Na3Ta2NbO9 (Cmmm)

Na3Ta2NbO9 was built from K3Ta2NbO9 (Cmmm; itself made from KTaO3 by substitution) by replacing K by Na.

HSE06: hybrid DFT (our DFT code), gave the structure
r2SCAN: meta-GGA DFT (our DFT code), relaxed for itself
SevenNet-l3i5: machine-learned potential, relaxed for itself
revTPSS: meta-GGA DFT (VASP), at the HSE06 geometry

Computing times, on virtual CPUs of a shared AMD EPYC server
Method | k-points | One run
HSE06 (our DFT code) | 5×5×6 | 50 s on 4 CPUs
r2SCAN (our DFT code) | 5×5×6 | 54 s on 1 CPU
revTPSS (VASP) | 5×5×6 | not given
mTASK (VASP) | 5×5×6 | not given
r2SCANh (our DFT code) | 3×3×4 | 65 s on 2 CPUs
SevenNet-l3i5 | n/a | under 1 s on 1 CPU
One run is the wall time to compute the 15-atom cell from scratch, at fixed geometry with those k-points, plus any analysis of its bands, orbitals and charges, which differs between methods. Semilocal runs correct the energies, forces and stresses of r2SCANh (our DFT code) for a coarse k-mesh, and a single run's time leaves them out.

{"space_group": "Cmmm (No. 65)", "abc_angstrom": [5.569, 16.706, 3.938], "angles": [90, 90, 90], "sites": [["O", "8p", 0.2494, 0.0832, 0], ["O", "2d", 0, 0, 0.5], ["O", "4e", 0.25, 0.25, 0], ["O", "4j", 0, 0.3339, 0.5], ["Na", "2c", 0, 0.5, 0.5], ["Na", "4j", 0, 0.1649, 0.5], ["Nb", "2a", 0, 0, 0], ["Ta", "4i", 0, 0.3333, 0]]}

Ta has 6 O at 1.97 Å; Nb has 6 O at 1.97 Å.

Property | Method and value
Band gap (eV) | HSE06 gives 3.46, r2SCAN gives 2.50, revTPSS gives 2.09
Formation energy (eV/atom) | HSE06 gives −2.666, r2SCAN gives −2.818, SevenNet-l3i5 gives −2.555
Volume per atom (Å³) | HSE06 gives 12.21, r2SCAN gives 12.29, SevenNet-l3i5 gives 12.72
Bulk modulus (GPa) | SevenNet-l3i5 gives 189
Harmonic-mean electron mass (m_e) | r2SCAN gives 0.439
Shear modulus (GPa) | SevenNet-l3i5 gives 100
Debye temperature from elasticity (K) | SevenNet-l3i5 gives 589
Highest TO phonon at Γ (cm⁻¹) | SevenNet-l3i5 gives 879

In HSE06 the gap is indirect.

At 0 K, PBEsol in our DFT code finds it unstable, with imaginary vibration at the zone centre (down to 123i cm⁻¹).